Relaxed structures: Cd4OS3

In Cd4OS3, a fraction x of the S atoms was replaced by Se. Every composition used one cell of 16 atoms with 6 of these sites, and the atoms and the lattice relaxed.

Cd4OS3 (Pmn21), relaxed in BEEF-vdW (VASP):
{"group": "Pmn2_1", "cell": {"a": 8.177, "b": 7.081, "c": 6.642}, "sites": [["Cd", "2a", 0, 0.177, 0.5483], ["Cd", "2a", 0, 0.8715, 0.0001], ["Cd", "4b", 0.2291, 0.3215, 0.9977], ["O", "2a", 0, 0.173, 0.8885], ["S", "2a", 0, 0.8443, 0.3891], ["S", "4b", 0.247, 0.6707, 0.8867]]}

Cd8O2SeS5 (Pm), relaxed in PBEsol (VASP):
{"group": "Pm", "cell": {"a": 6.512, "b": 8.024, "c": 6.959, "beta": 90.03}, "sites": [["Cd", "1a", 0.0183, 0, 0.1275], ["Cd", "1a", 0.4501, 0, 0.8084], ["Cd", "1b", 0.4966, 0.5, 0.8751], ["Cd", "1b", 0.9499, 0.5, 0.1771], ["Cd", "2c", 0.0004, 0.2301, 0.6791], ["Cd", "2c", 0.4994, 0.277, 0.3264], ["O", "1a", 0.1115, 0, 0.8222], ["O", "1b", 0.6112, 0.5, 0.1731], ["S", "1b", 0.1088, 0.5, 0.8457], ["S", "2c", 0.1125, 0.249, 0.3316], ["S", "2c", 0.6128, 0.2568, 0.6715], ["Se", "1a", 0.6135, 0, 0.1534]]}

Cd8O2SeS5 (Pm), relaxed in r2SCAN (VASP):
{"group": "Pm", "cell": {"a": 6.558, "b": 8.083, "c": 7.017, "beta": 90.03}, "sites": [["Cd", "1a", 0.0184, 0, 0.1269], ["Cd", "1a", 0.4491, 0, 0.8077], ["Cd", "1b", 0.4975, 0.5, 0.8758], ["Cd", "1b", 0.9489, 0.5, 0.1778], ["Cd", "2c", 0.0009, 0.2293, 0.68], ["Cd", "2c", 0.4999, 0.2775, 0.3256], ["O", "1a", 0.1115, 0, 0.8227], ["O", "1b", 0.6111, 0.5, 0.1729], ["S", "1b", 0.1088, 0.5, 0.8465], ["S", "2c", 0.1124, 0.2489, 0.3321], ["S", "2c", 0.6127, 0.2568, 0.671], ["Se", "1a", 0.6131, 0, 0.1525]]}

Cd8O2SeS5 (Pm), relaxed in BEEF-vdW (VASP):
{"group": "Pm", "cell": {"a": 6.681, "b": 8.218, "c": 7.123, "beta": 90.03}, "sites": [["Cd", "1a", 0.0176, 0, 0.1279], ["Cd", "1a", 0.45, 0, 0.8089], ["Cd", "1b", 0.4965, 0.5, 0.8747], ["Cd", "1b", 0.9498, 0.5, 0.1767], ["Cd", "2c", 0.4991, 0.2775, 0.3263], ["Cd", "2c", 0.9998, 0.2297, 0.6792], ["O", "1a", 0.1121, 0, 0.8226], ["O", "1b", 0.6116, 0.5, 0.1728], ["S", "1b", 0.1094, 0.5, 0.8456], ["S", "2c", 0.1129, 0.2494, 0.3317], ["S", "2c", 0.6129, 0.2564, 0.6714], ["Se", "1a", 0.6137, 0, 0.1538]]}

Cd4OSe2S (Pc), relaxed in PBEsol (VASP):
{"group": "Pc", "cell": {"a": 6.626, "b": 7.065, "c": 10.504, "beta": 129.08}, "sites": [["Cd", "2a", 0.2121, 0.3303, 0.7228], ["Cd", "2a", 0.5493, 0.1849, 0.4935], ["Cd", "2a", 0.7839, 0.3144, 0.2768], ["Cd", "2a", 0.9985, 0.1203, 0.0068], ["O", "2a", 0.8892, 0.1766, 0.5007], ["S", "2a", 0.1332, 0.3261, 0.2462], ["Se", "2a", 0.3877, 0.1535, 0.9988], ["Se", "2a", 0.6409, 0.3316, 0.7545]]}

Cd4OSe2S (Pc), relaxed in r2SCAN (VASP):
{"group": "Pc", "cell": {"a": 6.672, "b": 7.123, "c": 10.577, "beta": 129.08}, "sites": [["Cd", "2a", 0.2115, 0.3292, 0.7223], ["Cd", "2a", 0.5502, 0.1855, 0.4937], ["Cd", "2a", 0.7841, 0.3135, 0.2773], ["Cd", "2a", 0.9977, 0.1199, 0.0066], ["O", "2a", 0.8891, 0.1761, 0.5007], ["S", "2a", 0.1334, 0.3268, 0.2461], ["Se", "2a", 0.3878, 0.1525, 0.9989], ["Se", "2a", 0.6411, 0.3325, 0.7545]]}

Cd4OSe2S (Pc), relaxed in BEEF-vdW (VASP):
{"group": "Pc", "cell": {"a": 6.804, "b": 7.24, "c": 10.777, "beta": 129.12}, "sites": [["Cd", "2a", 0.2119, 0.3306, 0.7219], ["Cd", "2a", 0.5491, 0.1838, 0.4934], ["Cd", "2a", 0.7847, 0.3149, 0.2774], ["Cd", "2a", 0.9992, 0.1201, 0.0071], ["O", "2a", 0.8886, 0.1766, 0.5006], ["S", "2a", 0.1334, 0.3258, 0.2465], ["Se", "2a", 0.3874, 0.1542, 0.9989], ["Se", "2a", 0.6406, 0.3312, 0.7542]]}

Cd8O2Se5S (P1), relaxed in PBEsol (VASP):
16
Lattice="8.2046 0.0019 -0.0107 0.0093 -0.0024 -7.0983 0.0015 6.6642 0.0022" pbc="T T T"
Cd 8.207 6.631 -6.281
Se 8.179 2.594 -6.026
O 4.135 2.587 -5.862
Cd 4.123 0.382 -5.833
Cd 2.279 3.267 -4.863
Cd 5.934 3.269 -4.758
Se 2.033 5.894 -4.779
Se 6.203 5.898 -4.746
Cd 6.381 0.071 -2.265
Se 2.081 2.582 -2.32
S 6.122 2.59 -2.324
Cd 1.831 6.615 -2.258
Cd 8.142 3.718 -1.32
O 8.188 5.925 -1.268
Se 4.129 5.925 -1.109
Cd 4.167 3.293 -0.86

Cd8O2Se5S (P1), relaxed in r2SCAN (VASP):
16
Lattice="8.2604 0.0019 -0.0126 0.0109 -0.0023 -7.155 0.0015 6.7106 0.0022" pbc="T T T"
Cd 8.264 6.674 -6.334
Se 8.232 2.612 -6.083
Cd 4.153 0.389 -5.875
O 4.16 2.604 -5.912
Cd 2.296 3.288 -4.909
Cd 5.967 3.293 -4.804
Se 2.049 5.936 -4.814
Se 6.247 5.941 -4.781
Cd 6.433 0.069 -2.279
Se 2.095 2.6 -2.344
S 6.163 2.609 -2.349
Cd 1.844 6.658 -2.272
Cd 8.199 3.75 -1.337
O 8.248 5.967 -1.276
Se 4.162 5.967 -1.112
Cd 4.194 3.312 -0.864

Cd8O2Se5S (P1), relaxed in BEEF-vdW (VASP):
16
Lattice="8.4132 0.0018 -0.0099 0.0086 -0.0018 -7.2778 0.0014 6.8446 0.0016" pbc="T T T"
Cd 8.415 6.812 -6.437
Se 8.385 2.661 -6.176
Cd 4.226 0.393 -5.984
O 4.239 2.652 -6.011
Cd 2.34 3.36 -4.989
Cd 6.076 3.362 -4.876
Se 2.085 6.053 -4.9
Se 6.356 6.059 -4.866
Se 2.133 2.651 -2.38
S 6.281 2.659 -2.382
Cd 6.55 0.074 -2.323
Cd 1.871 6.798 -2.316
Cd 8.35 3.819 -1.349
O 8.396 6.083 -1.296
Se 4.235 6.084 -1.138
Cd 4.275 3.385 -0.881

Cd4OSe3 (Pmn21), relaxed in PBEsol (VASP):
{"group": "Pmn2_1", "cell": {"a": 8.255, "b": 7.133, "c": 6.703}, "sites": [["Cd", "2a", 0, 0.1789, 0.5595], ["Cd", "2a", 0, 0.8835, 0.9975], ["Cd", "4b", 0.2224, 0.3187, 0.9938], ["O", "2a", 0, 0.1755, 0.8886], ["Se", "2a", 0, 0.8455, 0.3895], ["Se", "4b", 0.2462, 0.6729, 0.8861]]}

Cd4OSe3 (Pmn21), relaxed in r2SCAN (VASP):
{"group": "Pmn2_1", "cell": {"a": 8.31, "b": 7.188, "c": 6.75}, "sites": [["Cd", "2a", 0, 0.1795, 0.5602], ["Cd", "2a", 0, 0.8838, 0.997], ["Cd", "4b", 0.2219, 0.3181, 0.9936], ["O", "2a", 0, 0.1751, 0.8886], ["Se", "2a", 0, 0.8462, 0.3895], ["Se", "4b", 0.2462, 0.6725, 0.8862]]}

Cd4OSe3 (Pmn21), relaxed in BEEF-vdW (VASP):
{"group": "Pmn2_1", "cell": {"a": 8.465, "b": 7.316, "c": 6.889}, "sites": [["Cd", "2a", 0, 0.1784, 0.5598], ["Cd", "2a", 0, 0.8832, 0.9979], ["Cd", "4b", 0.2216, 0.3188, 0.9942], ["O", "2a", 0, 0.175, 0.8881], ["Se", "2a", 0, 0.8455, 0.389], ["Se", "4b", 0.2466, 0.6729, 0.8859]]}
